Relaxed structures: Ti4Mn3Fe

Biaxial strain was applied to Ti4Mn3Fe in the (100) plane. Positive strain is tensile. The atoms and the rest of the lattice relaxed, so that the only stress is the imposed one.

Ti4Mn3Fe (P4/mmm), relaxed in PBEsol (VASP):
{"group": "P4/mmm", "cell": {"a": 2.929, "c": 11.743}, "sites": [["Fe", "1d", 0.5, 0.5, 0.5], ["Mn", "1c", 0.5, 0.5, 0], ["Mn", "2h", 0.5, 0.5, 0.2508], ["Ti", "2g", 0, 0, 0.1257], ["Ti", "2g", 0, 0, 0.3752]]}

Ti4Mn3Fe (P4/mmm), +1% biaxial strain in the (100) plane, relaxed in r2SCAN (VASP):
{"group": "Pmmm", "cell": {"a": 2.934, "b": 2.983, "c": 11.976}, "sites": [["Fe", "1h", 0.5, 0.5, 0.5], ["Mn", "1f", 0.5, 0.5, 0], ["Mn", "2t", 0.5, 0.5, 0.2512], ["Ti", "2q", 0, 0, 0.1259], ["Ti", "2q", 0, 0, 0.3754]]}

Ti4Mn3Fe (P4/mmm), +1% biaxial strain in the (100) plane, relaxed in PBEsol (VASP):
{"group": "Pmmm", "cell": {"a": 2.909, "b": 2.958, "c": 11.86}, "sites": [["Fe", "1h", 0.5, 0.5, 0.5], ["Mn", "1f", 0.5, 0.5, 0], ["Mn", "2t", 0.5, 0.5, 0.2508], ["Ti", "2q", 0, 0, 0.1258], ["Ti", "2q", 0, 0, 0.3753]]}

Ti4Mn3Fe (P4/mmm), +2% biaxial strain in the (100) plane, relaxed in r2SCAN (VASP):
{"group": "Pmmm", "cell": {"a": 2.917, "b": 3.013, "c": 12.095}, "sites": [["Fe", "1h", 0.5, 0.5, 0.5], ["Mn", "1f", 0.5, 0.5, 0], ["Mn", "2t", 0.5, 0.5, 0.2513], ["Ti", "2q", 0, 0, 0.126], ["Ti", "2q", 0, 0, 0.3755]]}

Ti4Mn3Fe (P4/mmm), +2% biaxial strain in the (100) plane, relaxed in PBEsol (VASP):
{"group": "Pmmm", "cell": {"a": 2.891, "b": 2.987, "c": 11.977}, "sites": [["Fe", "1h", 0.5, 0.5, 0.5], ["Mn", "1f", 0.5, 0.5, 0], ["Mn", "2t", 0.5, 0.5, 0.2509], ["Ti", "2q", 0, 0, 0.1258], ["Ti", "2q", 0, 0, 0.3754]]}

Ti4Mn3Fe (P4/mmm), +3% biaxial strain in the (100) plane, relaxed in r2SCAN (VASP):
{"group": "Pmmm", "cell": {"a": 2.9, "b": 3.042, "c": 12.213}, "sites": [["Fe", "1h", 0.5, 0.5, 0.5], ["Mn", "1f", 0.5, 0.5, 0], ["Mn", "2t", 0.5, 0.5, 0.2513], ["Ti", "2q", 0, 0, 0.126], ["Ti", "2q", 0, 0, 0.3756]]}

Ti4Mn3Fe (P4/mmm), +3% biaxial strain in the (100) plane, relaxed in PBEsol (VASP):
{"group": "Pmmm", "cell": {"a": 2.874, "b": 3.017, "c": 12.095}, "sites": [["Fe", "1h", 0.5, 0.5, 0.5], ["Mn", "1f", 0.5, 0.5, 0], ["Mn", "2t", 0.5, 0.5, 0.251], ["Ti", "2q", 0, 0, 0.1258], ["Ti", "2q", 0, 0, 0.3755]]}

Ti4Mn3Fe (P4/mmm), +3% biaxial strain in the (100) plane, other dimensions held, relaxed in r2SCAN (VASP):
{"group": "Pmmm", "cell": {"a": 2.954, "b": 3.042, "c": 12.213}, "sites": [["Fe", "1h", 0.5, 0.5, 0.5], ["Mn", "1f", 0.5, 0.5, 0], ["Mn", "2t", 0.5, 0.5, 0.2512], ["Ti", "2q", 0, 0, 0.126], ["Ti", "2q", 0, 0, 0.3755]]}

Ti4Mn3Fe (P4/mmm), +3% biaxial strain in the (100) plane, other dimensions held, relaxed in PBEsol (VASP):
{"group": "Pmmm", "cell": {"a": 2.929, "b": 3.017, "c": 12.095}, "sites": [["Fe", "1h", 0.5, 0.5, 0.5], ["Mn", "1f", 0.5, 0.5, 0], ["Mn", "2t", 0.5, 0.5, 0.2509], ["Ti", "2q", 0, 0, 0.1258], ["Ti", "2q", 0, 0, 0.3754]]}
